Crystal record: TiTaMo2 (Fm-3m)

The starting structure is that of TiWMo2 (Fm-3m), with W replaced by Ta.

We optimised the atoms and lattice with plane-wave PBE in VASP, keeping the symmetry. For comparison we relaxed it with the machine-learned potential PET-OMat-S.

Computing times, on virtual CPUs of a shared Intel Xeon (Granite Rapids) server
Method | k-points | One run
PBE (VASP) | 9×9×9 | not given
r2SCAN+SOC (our DFT code) | 9×9×9 | 2.1 min on 1 CPU
PET-OMat-S | n/a | under 1 s on 1 CPU
One run is the wall time to compute the 4-atom cell from scratch, at fixed geometry with those k-points, plus any analysis of its bands, orbitals and charges, which differs between methods.

The density of states is a broadened average over interpolated bands, and can be 20% or more from the value at the Fermi level itself. PBE: This metal's shear constants change too much with the k-mesh or smearing to give. The Fermi velocity is from interpolated bands, which at times puts it 10 to 20% too low.

{"space_group": "Fm-3m (No. 225)", "abc_angstrom": [6.4, 6.4, 6.4], "angles": [90, 90, 90], "sites": [["Ti", "4b", 0, 0, 0.5], ["Mo", "8c", 0.25, 0.25, 0.25], ["Ta", "4a", 0, 0, 0]]}

Property | PBE | PET-OMat-S
Formation energy (eV/atom) | −0.111 | −0.112
Volume per atom (Å³) | 16.39 | 16.35
Bulk modulus (GPa) | 199 | 190
Density of states at E_F (states/eV per atom) | 1.28 | n/a
Mean Fermi velocity (10⁵ m/s) | 4.6 | n/a

It has no band gap in PBE, and the states at the Fermi level are mainly Mo d and Ti d.

At 0 K, PBE finds no imaginary vibration at the zone centre.